Relaxed structures: Hf2GaN

In Hf2GaN, a fraction x of the Ga atoms was replaced by Al. Every composition used one cell of 16 atoms with 4 of these sites, and the atoms and the lattice relaxed.

Hf8AlGa3N4 (R-3m), relaxed in PBEsol (VASP):
{"group": "R-3m", "cell": {"a": 6.33, "c": 20.969}, "sites": [["Al", "3a", 0, 0, 0], ["Ga", "9e", 0, 0.5, 0], ["Hf", "6c", 0, 0, 0.2272], ["Hf", "18h", 0.0005, 0.5003, 0.2266], ["N", "3b", 0, 0, 0.5], ["N", "9d", 0, 0.5, 0.5]]}

Hf4AlGaN2 (P2/m), relaxed in r2SCAN (VASP):
{"group": "P2/m", "cell": {"a": 5.503, "b": 3.178, "c": 7.3, "beta": 104.55}, "sites": [["Al", "1a", 0, 0, 0], ["Ga", "1e", 0.5, 0.5, 0], ["Hf", "2m", 0.2273, 0, 0.6808], ["Hf", "2n", 0.2742, 0.5, 0.3212], ["N", "1f", 0, 0.5, 0.5], ["N", "1g", 0.5, 0, 0.5]]}

Hf4AlGaN2 (P2/m), relaxed in PBEsol (VASP):
{"group": "P2/m", "cell": {"a": 5.472, "b": 3.16, "c": 7.289, "beta": 104.52}, "sites": [["Al", "1a", 0, 0, 0], ["Ga", "1e", 0.5, 0.5, 0], ["Hf", "2m", 0.2273, 0, 0.6798], ["Hf", "2n", 0.2743, 0.5, 0.3221], ["N", "1f", 0, 0.5, 0.5], ["N", "1g", 0.5, 0, 0.5]]}

Hf8Al3GaN4 (R-3m), relaxed in PBEsol (VASP):
{"group": "R-3m", "cell": {"a": 6.312, "c": 21.346}, "sites": [["Al", "9e", 0, 0.5, 0], ["Ga", "3a", 0, 0, 0], ["Hf", "6c", 0, 0, 0.2254], ["Hf", "18h", 0.0005, 0.5002, 0.7739], ["N", "3b", 0, 0, 0.5], ["N", "9d", 0, 0.5, 0.5]]}
